Relaxed structures: Fe5PtPdNi3

Films of Fe5PtPdNi3 with (010) faces were cut to different thicknesses. Each has the bulk's composition, and bare surfaces. Indices refer to the conventional cell of the ordered crystal (Amm2). The in-plane lattice was held at the bulk's, and all atoms relaxed.

The (010) surface of Fe5PtPdNi3 (Amm2), 3.6 Å film, spin-polarized, relaxed in PBEsol:
20
Lattice="3.6493 0 0 0 17.9294 0 0 0 14.8079" pbc="T T F"
Pd 1.825 10.833 5.945
Pt 1.825 7.061 6.215
Fe 0 8.905 6.173
Fe 0 12.792 6.354
Fe 0 5.127 6.53
Ni 1.825 14.428 6.699
Fe 0 16.246 6.843
Ni 1.825 3.43 6.911
Fe 0 1.767 7.003
Ni 1.825 0.094 7.057
Ni 1.825 9.059 7.751
Fe 0 10.732 7.805
Ni 1.825 12.395 7.897
Fe 0 7.281 7.965
Ni 1.825 5.464 8.109
Fe 0 14.091 8.277
Fe 0 3.827 8.454
Pt 1.825 16.025 8.593
Fe 0 17.869 8.635
Pd 1.825 1.869 8.863

The (010) surface of Fe5PtPdNi3 (Amm2), 5.4 Å film, spin-polarized, relaxed in PBEsol:
30
Lattice="3.6493 0 0 0 17.9294 0 0 0 16.6157" pbc="T T F"
Pd 1.825 10.789 6.447
Ni 1.825 0.034 6.539
Fe 0 1.806 6.495
Pt 1.825 7.118 6.506
Fe 0 16.169 6.508
Ni 1.825 3.613 6.583
Fe 0 5.25 6.56
Fe 0 8.919 6.637
Fe 0 12.681 6.622
Ni 1.825 14.301 6.625
Fe 0 0.029 8.308
Pd 1.825 1.816 8.308
Fe 0 3.614 8.308
Ni 1.825 5.306 8.308
Fe 0 7.108 8.308
Ni 1.825 8.985 8.308
Fe 0 10.781 8.308
Ni 1.825 12.55 8.308
Fe 0 14.337 8.308
Pt 1.825 16.163 8.308
Ni 1.825 3.613 10.033
Fe 0 8.919 9.978
Fe 0 12.681 9.993
Ni 1.825 14.301 9.991
Ni 1.825 0.034 10.077
Fe 0 1.806 10.121
Fe 0 5.25 10.056
Pt 1.825 7.118 10.11
Fe 0 16.169 10.107
Pd 1.825 10.789 10.168

The (010) surface of Fe5PtPdNi3 (Amm2), 7.2 Å film, spin-polarized, relaxed in PBEsol:
40
Lattice="3.6493 0 0 0 17.9294 0 0 0 18.4236" pbc="T T F"
Pd 1.825 10.826 6.307
Pt 1.825 6.993 6.435
Fe 0 8.869 6.494
Fe 0 12.768 6.528
Fe 0 1.803 6.628
Fe 0 5.131 6.615
Ni 1.825 14.422 6.606
Fe 0 16.263 6.571
Ni 1.825 0.09 6.676
Ni 1.825 3.522 6.726
Ni 1.825 8.952 8.102
Fe 0 10.779 8.099
Fe 0 7.112 8.204
Ni 1.825 12.607 8.18
Fe 0 14.342 8.288
Ni 1.825 5.283 8.36
Pt 1.825 16.177 8.388
Fe 0 0.026 8.451
Pd 1.825 1.796 8.508
Fe 0 3.601 8.454
Pd 1.825 10.761 9.916
Pt 1.825 7.212 10.036
Fe 0 8.991 9.972
Fe 0 12.566 9.969
Fe 0 5.377 10.136
Ni 1.825 14.248 10.064
Ni 1.825 3.643 10.244
Fe 0 16.077 10.22
Fe 0 1.814 10.325
Ni 1.825 17.917 10.321
Ni 1.825 9.055 11.747
Ni 1.825 12.486 11.698
Ni 1.825 5.457 11.818
Fe 0 10.768 11.796
Fe 0 14.096 11.808
Fe 0 3.804 11.895
Fe 0 7.298 11.853
Fe 0 17.834 11.929
Pt 1.825 15.958 11.989
Pd 1.825 1.861 12.117
